Relaxed structures: MnAl

In MnAl, one Al atom in 16 was replaced by Cr, Pd or Pt. All runs used one cell of 32 atoms, in which the atoms and the lattice relaxed.

Cr substituting for Al in MnAl (Pm-3m), 1 in 16, spin-polarized, relaxed in r2SCAN (doubtful):
{"group": "Fm-3m", "cell": {"a": 12.126}, "sites": [["Al", "4a", 0, 0, 0], ["Al", "8c", 0.25, 0.25, 0.25], ["Al", "24d", 0, 0.25, 0.25], ["Al", "24e", 0, 0, 0.2512], ["Cr", "4b", 0, 0, 0.5], ["Mn", "32f", 0.1247, 0.1247, 0.1247], ["Mn", "32f", 0.1261, 0.1261, 0.3739]]}

Cr substituting for Al in MnAl (Pm-3m), 1 in 16, spin-polarized, relaxed in PBEsol (doubtful):
{"group": "Fm-3m", "cell": {"a": 11.611}, "sites": [["Al", "4a", 0, 0, 0], ["Al", "8c", 0.25, 0.25, 0.25], ["Al", "24d", 0, 0.25, 0.25], ["Al", "24e", 0, 0, 0.25], ["Cr", "4b", 0, 0, 0.5], ["Mn", "32f", 0.1227, 0.1227, 0.3773], ["Mn", "32f", 0.1248, 0.1248, 0.1248]]}

Pd substituting for Al in MnAl (Pm-3m), 1 in 16, spin-polarized, relaxed in r2SCAN:
{"group": "Fm-3m", "cell": {"a": 12.163}, "sites": [["Al", "4a", 0, 0, 0], ["Al", "8c", 0.25, 0.25, 0.25], ["Al", "24d", 0, 0.25, 0.25], ["Al", "24e", 0, 0, 0.2528], ["Mn", "32f", 0.1241, 0.1241, 0.1241], ["Mn", "32f", 0.1281, 0.1281, 0.3719], ["Pd", "4b", 0, 0, 0.5]]}

Pd substituting for Al in MnAl (Pm-3m), 1 in 16, spin-polarized, relaxed in PBEsol:
{"group": "Fm-3m", "cell": {"a": 11.696}, "sites": [["Al", "4a", 0, 0, 0], ["Al", "8c", 0.25, 0.25, 0.25], ["Al", "24d", 0, 0.25, 0.25], ["Al", "24e", 0, 0, 0.2524], ["Mn", "32f", 0.1249, 0.1249, 0.1249], ["Mn", "32f", 0.1275, 0.1275, 0.3725], ["Pd", "4b", 0, 0, 0.5]]}

Pt substituting for Al in MnAl (Pm-3m), 1 in 16, spin-polarized, relaxed in r2SCAN:
{"group": "Fm-3m", "cell": {"a": 12.161}, "sites": [["Al", "4a", 0, 0, 0], ["Al", "8c", 0.25, 0.25, 0.25], ["Al", "24d", 0, 0.25, 0.25], ["Al", "24e", 0, 0, 0.2523], ["Mn", "32f", 0.1242, 0.1242, 0.1242], ["Mn", "32f", 0.1281, 0.1281, 0.3719], ["Pt", "4b", 0, 0, 0.5]]}

Pt substituting for Al in MnAl (Pm-3m), 1 in 16, spin-polarized, relaxed in PBEsol:
{"group": "Fm-3m", "cell": {"a": 11.683}, "sites": [["Al", "4a", 0, 0, 0], ["Al", "8c", 0.25, 0.25, 0.25], ["Al", "24d", 0, 0.25, 0.25], ["Al", "24e", 0, 0, 0.2516], ["Mn", "32f", 0.1251, 0.1251, 0.1251], ["Mn", "32f", 0.1274, 0.1274, 0.3726], ["Pt", "4b", 0, 0, 0.5]]}
